Pd7Te (Fm-3m)

The starting structure is a calculated one from the Alexandria database (agm003299720).

r2SCAN: meta-GGA DFT (our DFT code), gave the structure
PBEsol: plane-wave DFT (our DFT code), relaxed for itself
SevenNet-l3i5: machine-learned potential, relaxed for itself
HSE06: hybrid DFT (our DFT code), relaxed for itself

Computing times, on virtual CPUs of a shared AMD EPYC server
Method | k-points | One run
r2SCAN (our DFT code) | 8×8×8 | 30 s on 1 CPU
r2SCAN (VASP) | 8×8×8 | not given
PBEsol (our DFT code) | 8×8×8 | 26 s on 1 CPU
rMS-RPBEl (VASP) | 8×8×8 | not given
MS2 (VASP) | 8×8×8 | not given
HSE06 (our DFT code) | 8×8×8 | 36 s on 12 CPUs
HSE12 (our DFT code) | 8×8×8 | 44 s on 12 CPUs
SevenNet-l3i5 | n/a | under 1 s on 1 CPU
PBEsol+DMFT (w2dynamics) | 8×8×8 | not given
One run is the wall time to compute the 8-atom cell from scratch, at fixed geometry with those k-points, plus any analysis of its bands, orbitals and charges, which differs between methods. DMFT's k-points and times are for primitive cells, which can have fewer atoms, and one run covers its bands and all the iterations of its loop.

HSE06 tends to make a metal's bands too wide and its moments too large, so a GGA is often nearer to measurement. The density of states is a broadened average over interpolated bands, and can be 20% or more from the value at the Fermi level itself. The k-mesh alone can make changes of about 3% in the density of states, so its trend here is hardly resolved.

The crystal is cubic (Fm-3m). Its primitive cell in POSCAR format:
Pd7Te
1.0
0 3.9733 3.9733
3.9733 0 3.9733
3.9733 3.9733 0
Pd Te
7 1
Direct
0 0 0
0.5 0 0
0.5 0 0.5
0 0.5 0.5
0 0.5 0
0.5 0.5 0
0 0 0.5
0.5 0.5 0.5

Property | r2SCAN | PBEsol | SevenNet-l3i5 | HSE06
Formation energy (eV/atom) | −0.125 | −0.136 | −0.146 | −0.246
Bulk modulus (GPa) | n/a | 184 | 152 | 165
Density of states within 0.4 eV of E_F (states/eV per atom) | 1.21 | 1.21 | n/a | 0.90
Shear modulus (GPa) | n/a | 37 | 32 | 23

At 0 K, PBEsol finds no imaginary vibration at the zone centre, though HSE06 finds it unstable, with imaginary vibration at the zone centre (down to 58i cm⁻¹).